Relaxed structures: HfNb2N3

In HfNb2N3, every Hf atom was replaced by Ti or Zr. Each began in the structure of HfNb2N3, and the atoms and the lattice relaxed within its symmetry.

TiNb2N3 (P-3m1), held on the lattice of HfNb2N3, relaxed in PBEsol (VASP):
{"group": "P-3m1", "cell": {"a": 3.118, "c": 7.669}, "sites": [["N", "1b", 0, 0, 0.5], ["N", "2d", "1/3", "2/3", 0.8426], ["Nb", "2d", "1/3", "2/3", 0.3284], ["Ti", "1a", 0, 0, 0]]}
